Magnetic moments of Ni2GeAs (Pmmn)

The starting structure is that of Ni2SnP (Pnma), with Sn replaced by Ge, and P replaced by As.

VASP relaxed the atoms and the lattice in PBE, with PBE PAW potentials (Ni_pv, Ge_d, As), a 520 eV cutoff, Gaussian smearing of 0.1 eV and 2×7×5 k-points along the computed cell's own vectors. The spins are collinear and spin–orbit coupling is left out, so no moment has an orbital part. An atom's moment is the part within a sphere round it, so the atoms' moments needn't add up to the cell's.

Computing times, on virtual CPUs of a shared server
Method | k-points | Work | Runs | Total CPU time
PBE (VASP) | 2×7×5 | 1 cell of 16 atoms, relaxed | 6 | 2.2 h
A total includes any relaxation, mostly from another method's geometry, and further runs for band edges, spin states, other properties or references, whose cells and meshes can differ.

The PBE formation energy is against the pure elements, each relaxed by the same method, and has no fitted corrections. In a test on known compounds, such values lay typically 0.05 eV per atom from measured enthalpies, and over 0.18 in one case of ten. It doesn't show whether the crystal is stable against other compounds.

The crystal is orthorhombic, Pmmn (No. 59, origin choice 1), with a = 3.671 Å, b = 4.979 Å, c = 6.241 Å. These and the sites are of the conventional cell, and the computed one has 16 atoms.

Element | Site | Position | Spin moment in PBE (μB)
Ni | 4e | 0, 0.2518, 0.2457 | 0.00
Ge | 2a | 0, 0, 0.5824 | 0.00
As | 2b | 1/2, 0, 0.0916 | 0.00

Net spin moment of the 16-atom cell: PBE gives 0.00 μB
Formation energy: PBE gives −0.283 eV/atom
Volume: PBE gives 14.26 Å³ per atom

In PBE the state given has no atom with a moment of 0.1 μB or more, and no gap or one of under 0.1 eV. Its spins started with sizes of 1.5 μB on Ni. The crystal was first relaxed from a start with parallel spins, and two other patterns of signs were then tried at that geometry. Both ended with much the same moments as the first. An order that wasn't tried may lie lower. The relaxation kept the symmetry of the atoms and their starting spins. Any distortions of under 0.02 Å were then averaged out. The crystal started in the space group Pnma and ended in Pmmn.